Relaxed structures: Mo3ReS8

Biaxial strain was applied to Mo3ReS8 in the (010) plane. Positive strain is tensile. Indices refer to the conventional cell of the ordered crystal (Pmm2). On the hexagonal axes of the simpler crystal in which Mo and Re aren't told apart, (010) is of the type {0001}. The atoms and the rest of the lattice relaxed, so that the only stress is the imposed one.

Mo3ReS8 (Pmm2), -1% biaxial strain in the (010) plane, relaxed in PBE+D3(BJ):
{"group": "Pmm2", "cell": {"a": 3.102, "b": 12.118, "c": 5.397}, "sites": [["Mo", "1a", 0, 0, 0.6658], ["Mo", "1c", 0.5, 0, 0.1663], ["Mo", "1d", 0.5, 0.5, 0.8161], ["Re", "1b", 0, 0.5, 0.3519], ["S", "2g", 0, 0.1306, 0.3329], ["S", "2g", 0, 0.3643, 0.6677], ["S", "2h", 0.5, 0.1304, 0.8332], ["S", "2h", 0.5, 0.3736, 0.1662]]}

Mo3ReS8 (Pmm2), -2% biaxial strain in the (010) plane, relaxed in PBE+D3(BJ):
{"group": "Pmm2", "cell": {"a": 3.071, "b": 12.17, "c": 5.343}, "sites": [["Mo", "1a", 0, 0, 0.6659], ["Mo", "1c", 0.5, 0, 0.1665], ["Mo", "1d", 0.5, 0.5, 0.8169], ["Re", "1b", 0, 0.5, 0.3509], ["S", "2g", 0, 0.131, 0.333], ["S", "2g", 0, 0.3638, 0.6674], ["S", "2h", 0.5, 0.1308, 0.8334], ["S", "2h", 0.5, 0.3726, 0.166]]}

Mo3ReS8 (Pmm2), -3% biaxial strain in the (010) plane, relaxed in PBE+D3(BJ):
{"group": "Pmm2", "cell": {"a": 3.04, "b": 12.223, "c": 5.288}, "sites": [["Mo", "1a", 0, 0, 0.6661], ["Mo", "1c", 0.5, 0, 0.1667], ["Mo", "1d", 0.5, 0.5, 0.8185], ["Re", "1b", 0, 0.5, 0.3491], ["S", "2g", 0, 0.1314, 0.3332], ["S", "2g", 0, 0.3635, 0.6671], ["S", "2h", 0.5, 0.1312, 0.8336], ["S", "2h", 0.5, 0.3714, 0.1659]]}

Mo3ReS8 (Pmm2), -3% biaxial strain in the (010) plane, other dimensions held, relaxed in PBE+D3(BJ):
{"group": "Pmm2", "cell": {"a": 3.04, "b": 12.063, "c": 5.288}, "sites": [["Mo", "1a", 0, 0, 0.666], ["Mo", "1c", 0.5, 0, 0.1667], ["Mo", "1d", 0.5, 0.5, 0.8189], ["Re", "1b", 0, 0.5, 0.3486], ["S", "2g", 0, 0.133, 0.3332], ["S", "2g", 0, 0.3621, 0.6671], ["S", "2h", 0.5, 0.1328, 0.8336], ["S", "2h", 0.5, 0.3698, 0.166]]}
